Relaxed structures: WMoS2Te2

The amount of V in a sheet of strained WMoS2Te2 was varied, by putting it in place of one Mo atom in cells of 36 and 24 atoms. In each cell the atoms relaxed at a fixed lattice.

A sheet of WMoS2Te2, under +2.4% of biaxial strain in its plane, relaxed in PBEsol (GPAW):
6
Lattice="5.8266 0 0 0 3.405 0 0 0 16.7171" pbc="T T F"
Te 3.9 0 6.549
S 0.957 1.703 6.841
Mo 0.103 0 8.357
W 2.802 1.703 8.357
S 0.957 1.703 9.872
Te 3.9 0 10.164

V substituting for Mo in a sheet of WMoS2Te2, under +2.4% of biaxial strain in its plane, 16.7% V, spin-polarized, relaxed in PBEsol (GPAW):
36
Lattice="11.6531 0 0 -5.8266 10.215 0 0 0 16.7171" pbc="T T F"
Te 3.897 0 6.543
Te 3.896 3.409 6.548
Te -1.931 6.806 6.548
Te 9.749 0 6.594
Te -1.917 3.399 6.55
Te 3.91 6.816 6.55
S 6.768 1.707 6.838
S 0.963 5.117 6.833
S 6.79 5.098 6.833
S 0.941 8.508 6.838
S 0.948 1.683 6.867
S 6.774 8.532 6.867
V 0.143 0 8.357
Mo 5.925 0 8.357
W 2.808 1.699 8.357
W 8.6 1.717 8.357
Mo 0.117 3.427 8.357
Mo 5.927 3.414 8.357
W 2.802 5.116 8.357
W 8.628 5.099 8.357
Mo 0.1 6.801 8.357
Mo 5.943 6.788 8.357
W -3.018 8.516 8.357
W 2.773 8.498 8.357
S 0.948 1.683 9.847
S 6.774 8.532 9.847
S 6.768 1.707 9.875
S 0.963 5.117 9.88
S 6.79 5.098 9.88
S 0.941 8.508 9.875
Te 9.749 0 10.119
Te 3.897 0 10.17
Te -1.917 3.399 10.163
Te 3.896 3.409 10.165
Te -1.931 6.806 10.165
Te 3.91 6.816 10.163

V substituting for Mo in a sheet of WMoS2Te2, under +2.4% of biaxial strain in its plane, 25% V, spin-polarized, relaxed in PBEsol (GPAW):
24
Lattice="-5.8266 6.81 0 -5.8266 -6.81 0 0 0 16.7171" pbc="T T F"
Te -7.751 -3.411 6.549
Te -7.758 0 6.542
Te -7.751 3.411 6.549
Te -1.898 0 6.59
S -4.878 -1.699 6.839
S -4.878 1.699 6.839
S -4.878 -5.131 6.867
S -4.878 5.131 6.867
Mo -5.717 -3.398 8.357
W -8.843 -1.703 8.357
W -3.047 -1.712 8.357
V -11.516 0 8.357
Mo -5.733 0 8.357
W -8.843 1.703 8.357
W -3.047 1.712 8.357
Mo -5.717 3.398 8.357
S -4.878 -5.131 9.846
S -4.878 5.131 9.846
S -4.878 -1.699 9.874
S -4.878 1.699 9.874
Te -1.898 0 10.123
Te -7.751 -3.411 10.165
Te -7.758 0 10.171
Te -7.751 3.411 10.165
